Relaxed structures: Sr2HfTiO6

Films of Sr2HfTiO6 with (100) faces were cut to different thicknesses. Each has the bulk's composition, and bare surfaces. The in-plane lattice was held at the bulk's, and all atoms relaxed.

The (100) surface of Sr2HfTiO6 (I4/m), 5.7 Å film, relaxed in PBE (VASP):
20
Lattice="8.1212 0 0 0 5.6701 0 0 0 18.2884" pbc="T T F"
O 4.061 1.26 6.75
O 0 4.216 6.813
Sr 2.032 5.613 7.391
Sr 6.089 5.613 7.391
Hf 4.061 2.609 8.137
Ti 0 3.018 8.123
O 1.993 2.842 8.169
O 6.128 2.842 8.169
O 0 1.043 8.328
O 4.061 4.664 8.468
O 0 3.841 9.82
O 4.061 1.792 9.96
O 2.067 5.663 10.119
O 6.054 5.663 10.119
Hf 0 0.226 10.151
Ti 4.061 5.488 10.165
Sr 2.028 2.892 10.897
Sr 6.093 2.892 10.897
O 0 1.575 11.538
O 4.061 4.289 11.475

The (100) surface of Sr2HfTiO6 (I4/m), 8.5 Å film, relaxed in PBE (VASP):
30
Lattice="8.1212 0 0 0 5.6701 0 0 0 21.1234" pbc="T T F"
O 4.061 1.012 6.701
O 0 4.405 6.759
Sr 2.021 5.632 7.664
Sr 6.101 5.632 7.664
Hf 4.061 2.612 7.781
O 1.989 2.814 7.772
O 6.132 2.814 7.772
Ti 0 3.024 7.866
O 0 1.092 8.766
O 4.061 4.542 8.898
O 4.061 1.66 9.493
O 0 3.904 9.491
Hf 0 0 10.562
O 2.078 0 10.562
Ti 4.061 0 10.562
O 6.043 0 10.562
Sr 2.072 2.835 10.562
Sr 6.049 2.835 10.562
O 0 1.766 11.633
O 4.061 4.01 11.631
O 4.061 1.129 12.225
O 0 4.578 12.358
Ti 0 2.646 13.258
Hf 4.061 3.058 13.342
O 1.989 2.856 13.352
O 6.132 2.856 13.352
Sr 2.021 0.038 13.459
Sr 6.101 0.038 13.459
O 0 1.266 14.365
O 4.061 4.658 14.422

The (100) surface of Sr2HfTiO6 (I4/m), 11.3 Å film, relaxed in PBE (VASP):
40
Lattice="8.1212 0 0 0 5.6701 0 0 0 23.9585" pbc="T T F"
O 4.061 0.968 6.718
O 0 4.395 6.732
Sr 2.013 5.599 7.64
Sr 6.108 5.599 7.64
Hf 4.061 2.561 7.808
O 1.996 2.815 7.772
O 6.125 2.815 7.772
Ti 0 3.03 7.863
O 0 1.095 8.732
O 4.061 4.519 8.906
O 4.061 1.639 9.521
O 0 3.916 9.469
Hf 0 0.079 10.519
Ti 4.061 5.546 10.52
Sr 2.048 2.824 10.618
Sr 6.073 2.824 10.618
O 2.077 5.647 10.552
O 6.045 5.647 10.552
O 0 1.698 11.737
O 4.061 4.034 11.71
O 4.061 1.137 12.221
O 0 4.471 12.249
Sr 2.013 0.011 13.34
Sr 6.108 0.011 13.34
Hf 4.061 2.756 13.44
O 1.984 2.859 13.407
O 6.137 2.859 13.407
Ti 0 2.959 13.438
O 0 1.196 14.438
O 4.061 4.589 14.489
O 0 3.986 15.053
O 4.061 1.74 15.226
Ti 4.061 5.476 16.095
O 2.064 0.02 16.187
O 6.057 0.02 16.187
Hf 0 0.274 16.151
Sr 2.048 2.906 16.318
Sr 6.073 2.906 16.318
O 0 1.867 17.241
O 4.061 4.11 17.226
